Relaxed structures: MoReS2Se2

Hydrostatic pressure was applied to MoReS2Se2. The atoms and the lattice relaxed at each pressure.

MoReS2Se2 (P3m1), at 1.5 GPa, relaxed in PBE+D3(BJ) (GPAW):
{"group": "P3m1", "cell": {"a": 3.164, "c": 12.184}, "sites": [["Mo", "1a", 0, 0, 0.2442], ["Re", "1c", "2/3", "1/3", 0.7425], ["S", "1a", 0, 0, 0.6195], ["S", "1c", "2/3", "1/3", 0.1173], ["Se", "1a", 0, 0, 0.8905], ["Se", "1c", "2/3", "1/3", 0.386]]}

MoReS2Se2 (P3m1), at 3 GPa, relaxed in PBE+D3(BJ) (GPAW):
{"group": "P3m1", "cell": {"a": 3.149, "c": 12.048}, "sites": [["Mo", "1a", 0, 0, 0.2442], ["Re", "1c", "2/3", "1/3", 0.7424], ["S", "1a", 0, 0, 0.6176], ["S", "1c", "2/3", "1/3", 0.1158], ["Se", "1a", 0, 0, 0.8922], ["Se", "1c", "2/3", "1/3", 0.3878]]}

MoReS2Se2 (P3m1), at 4.5 GPa, relaxed in PBE+D3(BJ) (GPAW):
{"group": "P3m1", "cell": {"a": 3.135, "c": 11.944}, "sites": [["Mo", "1a", 0, 0, 0.2442], ["Re", "1c", "2/3", "1/3", 0.7423], ["S", "1a", 0, 0, 0.616], ["S", "1c", "2/3", "1/3", 0.1145], ["Se", "1a", 0, 0, 0.8936], ["Se", "1c", "2/3", "1/3", 0.3893]]}
